Relaxed structures: AgFeC2O6

One point defect at a time was put into AgFeC2O6: C vacancy; O vacancy. The perfect cell has 30 atoms. Its lattice was held, and the atoms relaxed.

A neutral C vacancy in AgFeC2O6 (R-3), 30-atom cell, spin-polarized, not the ground state, relaxed in PBE:
29
Lattice="-5.5556 -1.3978 -2.421 -5.5556 2.7956 4.8421 0 4.1934 -7.2631" pbc="T T T"
O -4.439 3.018 -6.1
O -1.257 3.787 -5.59
O -6.702 4.403 -5.372
Fe -5.491 2.713 -4.862
C -1.139 2.79 -4.786
O -4.359 1.126 -4.2
O -4.419 4.016 -3.714
O -6.684 5.789 -3.597
O -1.132 2.97 -3.487
O -6.646 2.376 -3.234
O -6.712 0.143 -2.934
C -6.663 1.374 -2.433
C -4.468 4.195 -2.433
Ag -8.481 4.637 -2.397
Ag -2.972 1.183 -2.114
O -4.448 5.394 -1.949
O -4.444 -0.443 -1.59
O -4.436 3.179 -1.637
O -9.908 2.812 -1.302
O -6.718 1.523 -1.163
O -6.678 4.379 -0.41
C -9.898 2.804 -0.014
Fe -5.474 2.817 0.078
O -4.386 1.623 0.429
O -9.869 1.687 0.639
O -6.678 2.436 1.592
Ag -2.852 1.318 2.17
Fe -11.045 1.443 2.348
C -6.656 1.385 2.378

A neutral O vacancy in AgFeC2O6 (R-3), 30-atom cell, spin-polarized, not the ground state, relaxed in PBE:
29
Lattice="-5.5556 -1.3978 -2.421 -5.5556 2.7956 4.8421 0 4.1934 -7.2631" pbc="T T T"
C -4.405 4.158 -7.268
Fe -0.144 4.168 -7.066
O -4.381 3.146 -6.466
O -1.296 3.822 -5.48
O -6.922 4.52 -5.381
Fe -5.736 2.982 -4.856
C -1.184 2.738 -4.776
Ag -2.917 5.493 -4.825
O -4.129 1.26 -4.31
O -4.431 4.022 -3.663
O -6.649 5.858 -3.614
O -0.993 2.818 -3.499
O -6.833 2.442 -3.193
O -6.551 0.222 -3.059
C -6.748 1.368 -2.479
Ag -8.271 4.339 -2.544
C -4.434 4.201 -2.377
Ag -2.769 1.476 -2.187
O -4.376 5.396 -1.89
O -4.432 3.174 -1.585
O -4.341 -0.222 -1.294
O -6.878 1.412 -1.196
O -9.682 2.211 -0.904
O -6.844 4.384 -0.512
C -9.694 3.152 -0.211
Fe -5.76 2.672 -0.116
O -4.443 1.165 0.47
O -6.839 2.544 1.593
C -6.792 1.515 2.375
